Hf3In2 (R-3m)

Hf3In2 was built from Ti3In2 (R-3m) by replacing Ti by Hf.

How was it computed?
The geometry is from r2SCAN (VASP, 450 eV cutoff) under symmetry constraints. Values from PBEsol (VASP) and the machine-learned potential PET-OMat-S follow a separate relaxation.

Computing times, on virtual CPUs of a shared Intel Xeon server
Method | k-points | One run
r2SCAN (VASP) | 9×9×9 | not given
r2SCAN (GPAW) | 9×9×9 | 1.8 min on 8 CPUs
PBEsol (VASP) | 9×9×9 | not given
LAK (VASP) | 9×9×9 | not given
r2SCAN-L (VASP) | 9×9×9 | not given
PET-OMat-S | n/a | under 1 s on 1 CPU
One run is the wall time to compute the 5-atom cell from scratch, at fixed geometry with those k-points, plus any analysis of its bands, orbitals and charges, which differs between methods.

A machine-learned potential finds that this structure, once disturbed, distorts and gains at least 40 meV per atom. The density of states is a broadened average over interpolated bands, and can be 20% or more from the value at the Fermi level itself.

Where are the atoms?
The crystal is trigonal (R-3m). Its primitive cell in extended XYZ format, in Å:
5
Lattice="2.4719 1.4272 5.0994 -2.4719 1.4272 5.0994 0 -2.8543 5.0994" pbc="T T T"
Hf 0 0 0
Hf 0 0 3.112
Hf 0 0 12.186
In 0 0 6.206
In 0 0 9.093

What does the calculation predict?
Method | Formation energy (eV/atom) | Volume per atom (Å³) | Density of states at E_F (states/eV per atom)
r2SCAN | −0.145 | 21.59 | 0.88
PBEsol | −0.125 | 21.09 | 0.97
PET-OMat-S | −0.090 | 22.03 | n/a

It has no band gap in r2SCAN, and the states at the Fermi level are mainly Hf d.

What is known of its stability?
At 0 K, PET-OMat-S finds almost no stiffness against one strain.